Relaxed structures: ScZr7

In ScZr7, every Sc atom was replaced by Mg, Ti, Y or Hf. Each began in the structure of ScZr7, and the atoms and the lattice relaxed within its symmetry.

ScZr7 (Immm), relaxed in PBEsol (VASP):
{"group": "Immm", "cell": {"a": 3.124, "b": 9.775, "c": 11.796}, "sites": [["Sc", "2a", 0, 0, 0], ["Zr", "2d", 0, 0.5, 0], ["Zr", "4j", 0, 0.5, 0.2538], ["Zr", "8l", 0, 0.2365, 0.371]]}

MgZr7 (Immm), relaxed in PBEsol (VASP):
{"group": "Immm", "cell": {"a": 3.087, "b": 9.76, "c": 11.893}, "sites": [["Mg", "2a", 0, 0, 0], ["Zr", "2d", 0, 0.5, 0], ["Zr", "4j", 0, 0.5, 0.2521], ["Zr", "8l", 0, 0.2355, 0.3696]]}

TiZr7 (Immm), relaxed in PBEsol (VASP):
{"group": "Immm", "cell": {"a": 3.05, "b": 9.748, "c": 11.592}, "sites": [["Ti", "2a", 0, 0, 0], ["Zr", "2d", 0, 0.5, 0], ["Zr", "4j", 0, 0.5, 0.2579], ["Zr", "8l", 0, 0.2465, 0.3755]]}

YZr7 (Immm), relaxed in PBEsol (VASP):
{"group": "Immm", "cell": {"a": 3.178, "b": 9.85, "c": 11.963}, "sites": [["Y", "2a", 0, 0, 0], ["Zr", "2d", 0, 0.5, 0], ["Zr", "4j", 0, 0.5, 0.2508], ["Zr", "8l", 0, 0.2314, 0.3688]]}

HfZr7 (Immm), relaxed in PBEsol (VASP):
{"group": "Immm", "cell": {"a": 3.094, "b": 9.791, "c": 11.711}, "sites": [["Hf", "2a", 0, 0, 0], ["Zr", "2d", 0, 0.5, 0], ["Zr", "4j", 0, 0.5, 0.2557], ["Zr", "8l", 0, 0.2434, 0.3745]]}

TiZr7 (Immm), held on the lattice of ScZr7, relaxed in r2SCAN (VASP):
{"group": "Immm", "cell": {"a": 3.17, "b": 9.916, "c": 11.974}, "sites": [["Ti", "2a", 0, 0, 0], ["Zr", "2d", 0, 0.5, 0], ["Zr", "4j", 0, 0.5, 0.2585], ["Zr", "8l", 0, 0.2433, 0.3745]]}

TiZr7 (Immm), held on the lattice of ScZr7, relaxed in PBEsol (VASP):
{"group": "Immm", "cell": {"a": 3.124, "b": 9.775, "c": 11.796}, "sites": [["Ti", "2a", 0, 0, 0], ["Zr", "2d", 0, 0.5, 0], ["Zr", "4j", 0, 0.5, 0.2584], ["Zr", "8l", 0, 0.2443, 0.3751]]}
